Relaxed structures: CdSnO3

In CdSnO3, every Cd atom was replaced by Mg or Sr. Each began in the structure of CdSnO3, and the atoms and the lattice relaxed within its symmetry.

CdSnO3 (R-3), relaxed in PBE (CP2K):
{"group": "R-3", "cell": {"a": 5.596, "c": 15.292}, "sites": [["Cd", "6c", 0, 0, 0.3666], ["O", "18f", 0.0218, 0.6369, 0.4231], ["Sn", "6c", 0, 0, 0.1527]]}

MgSnO3 (R-3), relaxed in PBE (CP2K):
{"group": "R-3", "cell": {"a": 5.387, "c": 14.341}, "sites": [["Mg", "6c", 0, 0, 0.3579], ["O", "18f", 0.0065, 0.7047, 0.7508], ["Sn", "6c", 0, 0, 0.1454]]}

SrSnO3 (R-3), relaxed in PBE (CP2K):
{"group": "R-3", "cell": {"a": 5.733, "c": 16.444}, "sites": [["O", "18f", 0.0163, 0.4008, 0.4267], ["Sn", "6c", 0, 0, 0.1563], ["Sr", "6c", 0, 0, 0.3667]]}

SrSnO3 (R-3), held on the lattice of CdSnO3, relaxed in PBEsol (VASP):
{"group": "R-3", "cell": {"a": 5.493, "c": 14.993}, "sites": [["O", "18f", 0.0164, 0.4093, 0.4218], ["Sn", "6c", 0, 0, 0.1555], ["Sr", "6c", 0, 0, 0.3711]]}

SrSnO3 (R-3), held on the lattice of CdSnO3, relaxed in PBE (CP2K):
{"group": "R-3", "cell": {"a": 5.596, "c": 15.291}, "sites": [["O", "18f", 0.0175, 0.4061, 0.4229], ["Sn", "6c", 0, 0, 0.1539], ["Sr", "6c", 0, 0, 0.3697]]}
